Relaxed structures: Mg2Cd2Se3Te

In Mg2Cd2Se3Te, one Cd atom in 8 was replaced by Cu or Ga. All runs used one cell of 32 atoms, in which the atoms and the lattice relaxed.

Cu substituting for Cd in Mg2Cd2Se3Te (C2), 1 in 8, spin-polarized, relaxed in r2SCAN:
32
Lattice="2.7529 6.15 -5.5046 2.702 -6.1275 -5.5049 -13.544 -0.0573 0.026" pbc="T T T"
Cd -3.381 -0.205 -10.203
Se -5.433 1.401 -9.561
Mg -7.467 -0.02 -8.843
Se 3.998 1.439 -8.272
Se -2.624 -1.607 -8.096
Mg -4.705 -3.043 -7.682
Mg 1.933 0.025 -7.659
Mg -4.672 2.967 -7.666
Se -6.744 -1.627 -6.954
Se -0.141 1.396 -6.898
Se -6.642 4.439 -6.867
Cd -8.738 -3.252 -6.205
Cu -1.869 -0.185 -6.205
Cd -8.711 2.878 -6.212
Te 2.695 4.595 -5.553
Te -4.095 -4.616 -5.493
Te -10.827 -1.551 -5.452
Te -3.82 1.387 -5.499
Cd 0.55 -3.128 -4.798
Cd -6.053 -0.192 -4.814
Cd 0.615 2.87 -4.808
Se -1.499 -1.495 -4.186
Se -8.052 1.43 -4.066
Se -1.351 4.522 -4.057
Mg -3.36 -3.081 -3.318
Mg -10.024 -0.055 -3.261
Mg -3.335 3.075 -3.299
Se -5.424 -1.7 -2.731
Se -12.138 1.314 -2.729
Mg -0.716 0.017 -2.239
Se -2.677 1.464 -1.409
Cd -4.68 -0.156 -0.702

Cu substituting for Cd in Mg2Cd2Se3Te (C2), 1 in 8, spin-polarized, relaxed in PBEsol:
32
Lattice="2.7271 6.0793 -5.428 2.7029 -6.0709 -5.4307 -13.5977 -0.027 -0.0316" pbc="T T T"
Cd -3.447 -0.177 -10.102
Se -5.486 1.4 -9.48
Mg -7.523 -0.007 -8.761
Se 3.998 1.416 -8.153
Se -2.675 -1.556 -8.002
Mg -4.765 -2.993 -7.609
Mg 1.921 0.021 -7.567
Mg -4.747 2.961 -7.572
Se -6.804 -1.602 -6.869
Se -0.162 1.341 -6.798
Se -6.732 4.417 -6.796
Cd -8.798 -3.198 -6.167
Cu -1.933 -0.185 -6.167
Cd -8.79 2.873 -6.169
Te -3.87 1.362 -5.465
Te 2.675 4.538 -5.482
Te -4.107 -4.574 -5.441
Te -10.885 -1.532 -5.435
Cd -6.099 -0.145 -4.773
Cd 0.598 2.838 -4.766
Cd 0.55 -3.107 -4.732
Se -1.48 -1.497 -4.189
Se -8.11 1.433 -4.059
Se -1.371 4.46 -4.035
Mg -3.359 -3.038 -3.275
Mg -10.092 -0.022 -3.262
Mg -3.382 3.049 -3.28
Se -12.205 1.344 -2.754
Se -5.447 -1.668 -2.728
Mg -0.732 0.017 -2.242
Se -2.702 1.443 -1.395
Cd -4.701 -0.15 -0.716

Ga substituting for Cd in Mg2Cd2Se3Te (C2), 1 in 8, relaxed in r2SCAN:
32
Lattice="2.7493 6.1631 -5.5179 2.7303 -6.1389 -5.5003 -13.7214 -0.0212 -0.0318" pbc="T T T"
Cd -3.503 -0.146 -10.322
Se -5.524 1.464 -9.613
Mg -7.52 0.006 -8.857
Se 4.104 1.406 -8.267
Se -2.737 -1.638 -8.238
Mg -4.836 -3.065 -7.721
Mg 2.007 0.03 -7.703
Mg -4.827 3.067 -7.713
Se -6.843 -1.621 -6.967
Se -6.829 4.521 -6.977
Se -0.019 1.472 -6.949
Cd -8.876 -3.226 -6.255
Cd -8.856 2.92 -6.262
Ga -1.945 -0.162 -6.229
Te -4.141 -4.609 -5.523
Te 2.722 -1.521 -5.513
Te -4.052 1.487 -5.539
Te -10.974 4.603 -5.543
Cd 0.608 -3.212 -4.782
Cd -6.223 -0.156 -4.817
Cd 0.628 2.942 -4.794
Se -1.437 -1.61 -4.095
Se -8.25 1.447 -4.109
Se -1.404 4.542 -4.091
Mg -10.252 -0.011 -3.354
Mg -3.425 -3.071 -3.332
Mg -3.396 3.079 -3.34
Se -5.506 -1.687 -2.763
Se 1.367 1.387 -2.76
Mg -0.725 0 -2.184
Se -2.723 1.459 -1.442
Cd -4.746 -0.148 -0.73

Ga substituting for Cd in Mg2Cd2Se3Te (C2), 1 in 8, relaxed in PBEsol:
32
Lattice="2.7387 6.128 -5.4801 2.7234 -6.1068 -5.464 -13.6635 -0.017 -0.0245" pbc="T T T"
Cd -3.478 -0.139 -10.248
Se -5.488 1.452 -9.56
Mg -7.483 0.007 -8.788
Se -2.717 -1.602 -8.167
Se 4.091 1.412 -8.213
Mg -4.809 -3.046 -7.671
Mg 2.001 0.031 -7.657
Mg -4.808 3.056 -7.662
Se -6.818 -1.62 -6.899
Se -0.034 1.446 -6.877
Se -6.808 4.494 -6.902
Cd -8.838 -3.206 -6.206
Ga -1.948 -0.151 -6.179
Cd -8.82 2.906 -6.212
Te -4.115 -4.592 -5.482
Te 2.717 -1.523 -5.478
Te -4.04 1.473 -5.496
Te 2.736 4.583 -5.476
Cd 0.619 -3.196 -4.757
Cd -6.192 -0.159 -4.782
Cd 0.63 2.924 -4.759
Se -1.418 -1.6 -4.101
Se -8.202 1.434 -4.094
Se -1.389 4.51 -4.081
Mg -3.398 -3.052 -3.3
Mg -10.205 -0.007 -3.32
Mg -3.381 3.066 -3.306
Se -5.476 -1.664 -2.741
Se 1.362 1.392 -2.74
Mg -0.723 -0.001 -2.175
Se -2.721 1.443 -1.415
Cd -4.731 -0.145 -0.72
